Relaxed structures: InGa2Sb2Bi

Films of InGa2Sb2Bi with (11-20) faces were cut to different thicknesses. Each has the bulk's composition, and bare surfaces. Indices refer to the conventional cell of the ordered crystal (P3m1). The in-plane lattice was held at the bulk's, and all atoms relaxed.

The (11-20) surface of InGa2Sb2Bi (P3m1), 4.5 Å film, relaxed in PBEsol (VASP):
12
Lattice="10.9544 0 0 0 7.7443 0 0 0 15.2356" pbc="T T F"
Sb 4.852 1.134 6.104
Bi 0.941 6.192 6.148
Sb 8.328 3.688 6.324
Ga 7.181 1.505 7.284
In 3.567 6.674 7.302
Ga 10.733 4.039 7.365
Ga 10.733 0.167 7.871
In 3.567 2.802 7.934
Ga 7.181 5.377 7.952
Sb 8.328 7.56 8.912
Bi 0.941 2.32 9.088
Sb 4.852 5.007 9.132

The (11-20) surface of InGa2Sb2Bi (P3m1), 6.7 Å film, relaxed in PBEsol (VASP):
18
Lattice="10.9544 0 0 0 7.7443 0 0 0 17.4713" pbc="T T F"
Sb 4.723 1.389 6.132
Bi 0.715 6.488 6.218
Sb 8.172 3.868 6.348
In 3.54 6.691 6.884
Ga 7.194 1.494 7.031
Ga 10.724 4.06 7.025
Bi 0.993 2.314 8.736
In 3.968 2.294 8.736
Ga 7.535 4.915 8.736
Sb 4.839 5.008 8.736
Ga 0.068 7.402 8.736
Sb 8.314 7.53 8.736
Ga 7.194 1.494 10.44
Ga 10.724 4.06 10.447
In 3.54 6.691 10.588
Sb 8.172 3.868 11.123
Sb 4.723 1.389 11.339
Bi 0.715 6.488 11.253

The (11-20) surface of InGa2Sb2Bi (P3m1), 8.9 Å film, relaxed in PBEsol (VASP):
24
Lattice="10.9544 0 0 0 7.7443 0 0 0 19.7069" pbc="T T F"
Sb 4.757 1.338 6.039
Bi 0.737 6.476 6.169
Sb 8.15 3.873 6.37
In 3.515 6.743 6.989
Ga 7.155 1.525 7.122
Ga 10.671 4.131 7.115
In 3.83 2.423 8.493
Ga 0.001 7.577 8.573
Ga 7.443 5.043 8.667
Bi 0.92 2.424 8.838
Sb 4.783 5.057 8.832
Sb 8.287 7.601 8.834
Sb 4.783 1.185 10.875
Sb 8.287 3.729 10.873
Bi 0.92 6.296 10.869
Ga 7.443 1.171 11.04
Ga 0.001 3.704 11.134
In 3.83 6.295 11.214
Ga 10.671 0.259 12.591
Ga 7.155 5.397 12.585
In 3.515 2.871 12.718
Sb 8.15 0 13.337
Bi 0.737 2.604 13.538
Sb 4.757 5.211 13.668
